TaVS2 (R-3m)

The starting structure is that of VO (Fm-3m), with O replaced by S and half of the V replaced by Ta in one ordered arrangement.

Method
PBEsol: plane-wave DFT (GPAW), gave the structure
SevenNet-l3i5: machine-learned potential, relaxed for itself
TPSS: meta-GGA DFT (VASP), at the PBEsol geometry
LDA: plane-wave DFT (VASP), relaxed for itself

Computing times, on virtual CPUs of a shared server
Method | k-points | One run
PBEsol (GPAW) | 14×14×14 | 4.9 min on 8 CPUs
LDA (VASP) | 14×14×14 | not given
TPSS (VASP) | 14×14×14 | not given
SevenNet-l3i5 | n/a | under 1 s on 1 CPU
One run is the wall time to compute the 4-atom cell from scratch, at fixed geometry with those k-points, plus any analysis of its bands, orbitals and charges, which differs between methods.

A machine-learned potential finds that this structure, once disturbed, distorts and gains at least 282 meV per atom. The density of states is a broadened average over interpolated bands, and can be 20% or more from the value at the Fermi level itself. The formation energy's elemental references include the S8 molecule. The Fermi velocity is from interpolated bands, which at times puts it 10 to 20% too low. The spins were started parallel, and another order may lie lower.

Properties
Property | Method and value
Formation energy (eV/atom) | PBEsol gives −0.577, SevenNet-l3i5 gives −0.558, LDA gives −0.665
Spin moment per atom (μB) | PBEsol gives 0.10, TPSS gives 0.22, LDA gives 0.00
Volume per atom (Å³) | PBEsol gives 14.26, SevenNet-l3i5 gives 14.59, LDA gives 13.97
Bulk modulus (GPa) | SevenNet-l3i5 gives 161
Density of states at E_F (states/eV per atom) | PBEsol gives 1.09, TPSS gives 0.91, LDA gives 1.11
Mean Fermi velocity (10⁵ m/s) | PBEsol gives 3.2, TPSS gives 3.4, LDA gives 3.3

It has no band gap in PBEsol, and the states at the Fermi level are mainly V d and Ta d. With 18×18×18 k-points in place of 14×14×14, PBEsol gives a spin moment per atom of 0.13 μB.

Stability
At 0 K, SevenNet-l3i5 finds it unstable, with imaginary vibration at the zone centre (down to 106i cm⁻¹).

Structure
Trigonal, R-3m (No. 166, hexagonal axes), with a = 3.049 Å, c = 21.263 Å
S 6c (0, 0, 0.2458)
V 3b (0, 0, 1/2)
Ta 3a (0, 0, 0)